Relaxed structures: TaW3S5Se3

One point defect at a time was put into TaW3S5Se3: S vacancy (site 5 of 5); S-on-Se antisite (site 1 of 3); Se-on-W antisite (site 2 of 3). The perfect cell has 24 atoms. Its lattice was held, and the atoms relaxed.

TaW3S5Se3 (Cm), relaxed in rVV10:
{"group": "Cm", "cell": {"a": 25.923, "b": 3.307, "c": 5.725, "beta": 102.38}, "sites": [["S", "2a", 0.0645, 0.5, 0.2394], ["S", "2a", 0.1878, 0.5, 0.3594], ["S", "2a", 0.3097, 0, 0.6416], ["S", "2a", 0.3126, 0.5, 0.1382], ["S", "2a", 0.4352, 0, 0.7632], ["Se", "2a", 0.0589, 0, 0.7336], ["Se", "2a", 0.1933, 0, 0.8634], ["Se", "2a", 0.441, 0.5, 0.2627], ["Ta", "2a", 0.3725, 0.5, 0.5401], ["W", "2a", 0.1261, 0, 0.4592], ["W", "2a", 0.1261, 0.5, 0.972], ["W", "2a", 0.3728, 0, 0.0272]]}

A neutral S vacancy (site 5 of 5) in TaW3S5Se3 (Cm), 24-atom cell, relaxed in r2SCAN+D3(BJ):
23
Lattice="-1.1857 -3.2584 5.517 0 -6.5167 0 11.7004 1.6292 5.3379" pbc="T T T"
W 2.944 -4.887 1.493
W 2.945 -1.629 1.495
Se 1.094 -6.517 2.077
Se 1.094 -3.258 2.078
S 4.216 -3.259 2.747
S 4.214 0.001 2.743
Ta 2.346 -6.517 4.334
Ta 2.345 -3.257 4.334
S 0.624 -8.145 4.896
S 0.625 -4.888 4.897
S 6.902 -3.259 5.321
S 3.687 -4.887 5.558
S 3.688 -1.629 5.558
S 9.874 -3.259 6.004
S 9.906 0 5.986
W 8.212 -4.925 6.508
W 8.212 -1.592 6.508
Se 6.178 -8.141 8.064
Se 6.178 -4.893 8.064
Se 9.418 -4.861 8.745
Se 9.418 -1.657 8.745
W 7.596 -6.517 9.362
W 7.581 -3.259 9.425

A neutral S vacancy (site 5 of 5) in TaW3S5Se3 (Cm), 24-atom cell, relaxed in rVV10:
23
Lattice="-1.2076 -3.3068 5.5964 0.0001 -6.6132 0.0003 11.7889 1.6528 5.387" pbc="T T T"
W 2.97 -4.959 1.508
W 2.971 -1.653 1.509
Se 1.081 -6.613 2.094
Se 1.081 -3.306 2.095
S 4.261 -3.307 2.779
S 4.26 0.001 2.776
Ta 2.364 -6.613 4.385
Ta 2.362 -3.306 4.384
S 0.616 -8.266 4.955
S 0.616 -4.96 4.957
S 6.933 -3.308 5.379
S 3.721 -4.959 5.63
S 3.722 -1.654 5.629
S 9.95 -3.308 6.074
S 9.991 -0.001 6.058
W 8.264 -5.004 6.58
W 8.264 -1.612 6.579
Se 6.19 -8.263 8.158
Se 6.19 -4.966 8.158
Se 9.493 -4.935 8.856
Se 9.493 -1.681 8.856
W 7.636 -6.614 9.48
W 7.619 -3.308 9.55

A neutral S-on-Se antisite (site 1 of 3) in TaW3S5Se3 (Cm), 24-atom cell, relaxed in r2SCAN+D3(BJ):
24
Lattice="-1.1857 -3.2584 5.517 0 -6.5167 0 11.7004 1.6292 5.3379" pbc="T T T"
W 2.935 -4.889 1.518
W 2.935 -1.627 1.519
Se 1.079 -6.516 2.104
Se 1.085 -3.258 2.101
S 4.201 -3.259 2.772
S 4.203 0.001 2.773
Ta 2.333 -6.517 4.361
Ta 2.332 -3.257 4.361
S 0.608 -8.145 4.922
S 0.609 -4.888 4.922
S 6.92 -6.515 5.309
S 6.92 -3.261 5.309
S 3.674 -4.887 5.582
S 3.675 -1.629 5.582
S 9.922 -3.258 5.953
S 9.922 0 5.953
W 8.225 -4.888 6.532
W 8.23 -1.629 6.515
Se 6.201 -8.146 8.038
Se 6.17 -4.888 8.028
S 9.299 -4.888 8.702
Se 9.456 -1.629 8.739
W 7.622 -6.501 9.332
W 7.622 -3.274 9.332

A neutral S-on-Se antisite (site 1 of 3) in TaW3S5Se3 (Cm), 24-atom cell, relaxed in rVV10:
24
Lattice="-1.2076 -3.3068 5.5964 0.0001 -6.6132 0.0003 11.7889 1.6528 5.387" pbc="T T T"
W 2.957 -4.962 1.534
W 2.957 -1.651 1.535
Se 1.062 -6.613 2.122
Se 1.069 -3.307 2.119
S 4.244 -3.307 2.805
S 4.245 0.001 2.807
Ta 2.346 -6.614 4.411
Ta 2.346 -3.306 4.412
S 0.597 -8.266 4.983
S 0.598 -4.961 4.982
S 6.958 -6.612 5.366
S 6.958 -3.31 5.366
S 3.704 -4.96 5.653
S 3.705 -1.653 5.654
S 10.005 -3.307 6.023
S 10.005 -0.001 6.022
W 8.282 -4.961 6.607
W 8.287 -1.654 6.59
Se 6.219 -8.267 8.132
Se 6.185 -4.961 8.121
S 9.37 -4.961 8.81
Se 9.539 -1.654 8.851
W 7.669 -6.597 9.449
W 7.669 -3.324 9.449

A neutral Se-on-W antisite (site 2 of 3) in TaW3S5Se3 (Cm), 24-atom cell, relaxed in r2SCAN+D3(BJ):
24
Lattice="-1.1857 -3.2584 5.517 0 -6.5167 0 11.7004 1.6292 5.3379" pbc="T T T"
W 2.914 -1.682 1.628
Se 1.002 -6.654 2.126
Se 0.966 -3.261 2.174
S 4.205 -0.092 2.769
S 4.316 -3.203 2.925
Ta 2.338 -6.575 4.269
Ta 2.333 -3.218 4.306
S 0.575 -8.183 4.859
S 0.635 -4.898 4.952
S 6.889 -6.534 5.32
S 6.893 -3.277 5.322
S 3.789 -1.645 5.48
S 3.631 -4.889 5.582
S 9.897 -3.278 5.966
S 9.896 -0.021 5.964
W 8.207 -4.908 6.528
W 8.205 -1.647 6.526
Se 1.892 -7.611 6.78
Se 6.176 -8.165 8.048
Se 6.174 -4.904 8.045
Se 9.434 -4.905 8.749
Se 9.43 -1.647 8.75
W 7.597 -6.533 9.353
W 7.596 -3.279 9.355

A neutral Se-on-W antisite (site 2 of 3) in TaW3S5Se3 (Cm), 24-atom cell, relaxed in rVV10:
24
Lattice="-1.2076 -3.3068 5.5964 0.0001 -6.6132 0.0003 11.7889 1.6528 5.387" pbc="T T T"
W 2.936 -1.711 1.638
Se 0.983 -6.758 2.15
Se 0.948 -3.315 2.192
S 4.235 -0.094 2.803
S 4.372 -3.234 2.976
Ta 2.345 -6.678 4.328
Ta 2.334 -3.276 4.357
S 0.564 -8.32 4.927
S 0.616 -4.983 5.014
S 6.923 -6.625 5.375
S 6.928 -3.322 5.377
S 3.838 -1.68 5.533
S 3.658 -4.966 5.65
S 9.977 -3.321 6.033
S 9.976 -0.017 6.031
W 8.262 -4.977 6.6
W 8.258 -1.666 6.598
Se 1.939 -7.732 6.888
Se 6.189 -8.281 8.14
Se 6.189 -4.971 8.136
Se 9.513 -4.972 8.858
Se 9.509 -1.667 8.858
W 7.64 -6.624 9.469
W 7.638 -3.322 9.469
